Relaxed structures: Hg5Se2Te3

In Hg5Se2Te3, every Hg atom was replaced by Zn or Cd. Each began in the structure of Hg5Se2Te3, and the atoms and the lattice relaxed within its symmetry.

Cd5Se2Te3 (R3m), relaxed in PBEsol (VASP):
{"group": "R3m", "cell": {"a": 4.479, "c": 54.825}, "sites": [["Cd", "3a", 0, 0, 0.0001], ["Cd", "3a", 0, 0, 0.2016], ["Cd", "3a", 0, 0, 0.4031], ["Cd", "3a", 0, 0, 0.5968], ["Cd", "3a", 0, 0, 0.7984], ["Se", "3a", 0, 0, 0.2497], ["Se", "3a", 0, 0, 0.4512], ["Te", "3a", 0, 0, 0.0512], ["Te", "3a", 0, 0, 0.6481], ["Te", "3a", 0, 0, 0.8497]]}

Cd5Se2Te3 (R3m), held on the lattice of Hg5Se2Te3, relaxed in PBEsol (VASP):
{"group": "R3m", "cell": {"a": 4.508, "c": 55.139}, "sites": [["Cd", "3a", 0, 0, 0.2016], ["Cd", "3a", 0, 0, 0.4031], ["Cd", "3a", 0, 0, 0.5969], ["Cd", "3a", 0, 0, 0.7984], ["Cd", "3a", 0, 0, 0.9999], ["Se", "3a", 0, 0, 0.5489], ["Se", "3a", 0, 0, 0.7504], ["Te", "3a", 0, 0, 0.1503], ["Te", "3a", 0, 0, 0.3518], ["Te", "3a", 0, 0, 0.9488]]}
